Crystal record: Zn2PCl (P-4m2)

This crystal was derived from Co2PCl (C2; itself made from CuO by substitution) by replacing Co by Ni, then replacing Ni by Zn.

Method
VASP relaxed the cell in PBE, with PBE PAW potentials (P, Cl, Zn), a 500 eV cutoff, Gaussian smearing of 0.1 eV. That geometry also served for r2SCAN (VASP). A copy was also relaxed with the machine-learned potential SevenNet-0 and LDA (GPAW).

Computing times, on virtual CPUs of a shared server
Method | k-points | One run
PBE (VASP) | 12×12×6 | not given
LDA (GPAW) | 12×12×6 | 2.4 min on 2 CPUs
r2SCAN (VASP) | 12×12×6 | not given
SevenNet-0 | n/a | under 1 s on 1 CPU
One run is the wall time to compute the 4-atom cell from scratch, at fixed geometry with those k-points, plus any analysis of its bands, orbitals and charges, which differs between methods.

The cell's proportions changed by 23% as it relaxed. A machine-learned potential finds that this structure, once disturbed, distorts and gains at least 346 meV per atom. The formation energy's elemental references include orthorhombic P.

Properties
Property | Method and value
Band gap (eV) | PBE gives 0.20, r2SCAN gives 0.55, LDA gives 0.00
Formation energy (eV/atom) | PBE gives −0.184, SevenNet-0 gives −0.274, LDA gives −0.122
Volume per atom (Å³) | PBE gives 25.80, SevenNet-0 gives 24.86, LDA gives 23.09
Highest TO phonon at Γ (cm⁻¹) | PBE gives 351, SevenNet-0 gives 304

Stability
At 0 K, PBE finds it unstable, with imaginary vibration at the zone centre (down to 139i cm⁻¹).

Structure
data_Zn2PCl
_symmetry_space_group_name_H-M 'P-4m2'
_symmetry_Int_Tables_number 115
_cell_length_a 3.908
_cell_length_b 3.908
_cell_length_c 6.756
_cell_angle_alpha 90
_cell_angle_beta 90
_cell_angle_gamma 90
loop_
_atom_site_label
_atom_site_fract_x
_atom_site_fract_y
_atom_site_fract_z
P1 0.5 0.5 0
Cl1 0.5 0.5 0.5
Zn1 0.5 0 0.185

Zn has 2 Cl at 2.89 and 2 P at 2.32 Å.